Computed properties of RuMo4Ni (P3m1)

This crystal was modelled from WMo4Ni (P3m1; itself made from Mo by substitution) by replacing W by Ru.

How was it computed?
PBEsol: plane-wave DFT (VASP), gave the structure
SevenNet-0: machine-learned potential, relaxed for itself
r2SCAN: meta-GGA DFT (Quantum ESPRESSO), at the PBEsol geometry

Computing times, on virtual CPUs of a shared Intel Xeon server
Method | k-points | One run
PBEsol (VASP) | 16×16×3 | not given
r2SCAN (Quantum ESPRESSO) | 16×16×3 | 11 min on 8 CPUs
SevenNet-0 | n/a | under 1 s on 1 CPU
One run is the wall time to compute the 6-atom cell from scratch, at fixed geometry with those k-points, plus any analysis of its bands, orbitals and charges, which differs between methods.

A machine-learned potential finds that this structure, once disturbed, distorts and gains at least 178 meV per atom. The properties listed below are for a state with no moment on Ni. The density of states is a broadened average over interpolated bands, and can be 20% or more from the value at the Fermi level itself.

Where are the atoms?
The crystal is trigonal, P3m1 (No. 156), with a = 2.708 Å, c = 13.612 Å. Its sites are Ni 1c (2/3, 1/3, 0.3292); Mo 1b (1/3, 2/3, 0.1711), 1a (0, 0, 0.4837), 1b (1/3, 2/3, 0.6642), 1c (2/3, 1/3, 0.8451); Ru 1a (0, 0, 0.0067).

What does the calculation predict?
Property | PBEsol | SevenNet-0 | r2SCAN
Formation energy (eV/atom) | 0.246 | 0.021 | n/a
Volume per atom (Å³) | 14.40 | 14.88 | n/a
Density of states at E_F (states/eV per atom) | 0.96 | n/a | 0.87

It has no band gap in PBEsol.

What is known of its stability?
At 0 K, SevenNet-0 finds it unstable, with imaginary vibration at the zone centre (down to 31i cm⁻¹). In PBEsol it is unstable against its elements.